Crystal record: Dy3Ni4As4 (Pmmm)

The starting structure is that of Eu3Pd4As4 (Pmmm), with Eu replaced by Dy, and Pd replaced by Ni.

VASP relaxed the atoms and the lattice in PBE, with PBE PAW potentials (Ni_pv, As, Dy_3), a 520 eV cutoff, Gaussian smearing of 0.1 eV and 7×7×2 k-points along the computed cell's own vectors. The spins are collinear and spin–orbit coupling is left out, so no moment has an orbital part. An atom's moment is the part within a sphere round it, so the atoms' moments needn't add up to the cell's.

Computing times, on virtual CPUs of a shared server
Method | k-points | Work | Runs | Total CPU time
PBE (VASP) | 7×7×2 | 1 cell of 11 atoms, relaxed | 6 | 6.1 h
A total includes any relaxation, mostly from another method's geometry, and further runs for band edges, spin states, other properties or references, whose cells and meshes can differ.

The 4f electrons of Dy are frozen in the core, as in Dy³⁺, so no computed moment includes theirs. By Hund's rules the free ion has 10 μB, from spin and orbit together, and a crystal's field can lower that. The PBE formation energy is against the pure elements, each relaxed by the same method, and has no fitted corrections. In a test on known compounds, such values lay typically 0.05 eV per atom from measured enthalpies, and over 0.18 in one case of ten. It doesn't show whether the crystal is stable against other compounds.

Property | Method and value
Net spin moment of the 11-atom cell, without the 4f electrons of Dy | PBE gives 0.00 μB
Formation energy | PBE gives −0.902 eV/atom
Volume | PBE gives 17.28 Å³ per atom

In PBE the state given has no atom with a moment of 0.1 μB or more, and no gap or one of under 0.1 eV. Its spins started with sizes of 1.5 μB on Ni. The crystal was first relaxed from a start with parallel spins, and two other patterns of signs were then tried at that geometry. Both ended with much the same moments as the first. An order that wasn't tried may lie lower. The relaxation kept the symmetry of the atoms and their starting spins. Any distortions of under 0.02 Å were then averaged out.

The crystal is orthorhombic (Pmmm). Its 11-atom cell in extended XYZ format, in Å:
11
Lattice="3.9004 0 0 0 4.0281 0 0 0 12.0986" pbc="T T T"
Ni 0 0 9.797
Ni 0 0 2.301
Ni 1.95 0 6.049
Ni 0 2.014 6.049
As 0 0 4.607
As 0 2.014 1.302
As 0 0 7.491
As 0 2.014 10.797
Dy 1.95 2.014 3.65
Dy 1.95 2.014 8.449
Dy 1.95 0 0

Spin moments in μB, without the 4f electrons of Dy, in the same order of atoms:
PBE: 0.00 0.00 0.00 0.00 0.00 0.00 0.00 0.00 0.00 0.00 0.00